Crystal record: Rb2FeSi2O6 (C2221)

The starting structure is that of K2ZnGe2O6 (C2221), with Zn replaced by Fe, Ge replaced by Si, and K replaced by Rb.

Method
VASP relaxed the atoms and the lattice in PBE+U, with PBE PAW potentials (O, Si, Fe_pv, Rb_sv), a 520 eV cutoff, Gaussian smearing of 0.05 eV, U = 5.3 eV on Fe d and 4×4×2 k-points along the computed cell's own vectors. r2SCAN was run once at that geometry, with no U, from the same starting spins. The spins are collinear and spin–orbit coupling is left out, so no moment has an orbital part. An atom's moment is the part within a sphere round it, so the atoms' moments needn't add up to the cell's. In a test, such moments on V to Ni lay typically 0.2 to 0.4 μB from measured ordered moments. In a test, a search of spin orders like the one below ended with antiparallel spins for three in four known antiferromagnets, and with parallel ones for seven in eight ferromagnets.

Computing times, on virtual CPUs of a shared Intel Xeon server
Method | k-points | Work | Runs | Total CPU time
PBE+U (VASP) | 4×4×2 | 1 cell of 22 atoms, relaxed | 4 | 5.4 h
r2SCAN (VASP) | 4×4×2 | 1 cell of 22 atoms, fixed geometry | 1 | 69 min
A total includes any relaxation, mostly from another method's geometry, and further runs for band edges, spin states, other properties or references, whose cells and meshes can differ.

The PBE+U formation energy is against the pure elements, each relaxed by the same method but with no U on Fe. It includes the fitted corrections of Wang et al. (2021) that the Materials Project uses: −0.687 eV for each O and −2.256 eV for each Fe. In a test on known compounds, such values lay typically 0.05 eV per atom from measured enthalpies, and over 0.18 in one case of ten. It doesn't show whether the crystal is stable against other compounds.

Structure
The crystal is orthorhombic, C2221 (No. 20), with a = 6.843 Å, b = 10.031 Å, c = 10.516 Å. These and the sites are of the conventional cell, and the computed one has 22 atoms.

Element | Site | Position | Spin moment in PBE+U (μB) | Spin moment in r2SCAN (μB)
O | 8c | 0.1879, 0.1749, 0.1692 | 0.03 | 0.05
O | 8c | 0.1527, 0.4285, 0.3644 | 0.03 | 0.06
O | 4a | 0.0319, 0, 0 | 0.00 | 0.01
O | 4b | 0, 0.0467, 3/4 | 0.00 | 0.00
Si | 8c | 0.1497, 0.0178, 0.1406 | 0.01 | 0.01
Fe | 4b | 0, 0.3078, 1/4 | 3.71 | 3.58
Rb | 8c | 0.0918, 0.6769, 0.0780 | 0.00 | 0.00

Results
Net spin moment of the 22-atom cell: PBE+U gives 8.00 μB, r2SCAN gives 8.00 μB
Formation energy: PBE+U gives −2.674 eV/atom
Volume: PBE+U gives 16.41 Å³ per atom

In PBE+U the state given has parallel spins, and a gap at the computed k-points. Its spins started with sizes of 5 μB on Fe. The crystal was first relaxed from a start with parallel spins, and one other pattern of signs was then tried at that geometry. The first state is the one given. The other had antiparallel spins that cancel, and lay within 1 meV per atom of Fe of it, above or below. So small a difference leaves the true order open. The relaxation kept the symmetry of the atoms and their starting spins. Any distortions of under 0.02 Å were then averaged out.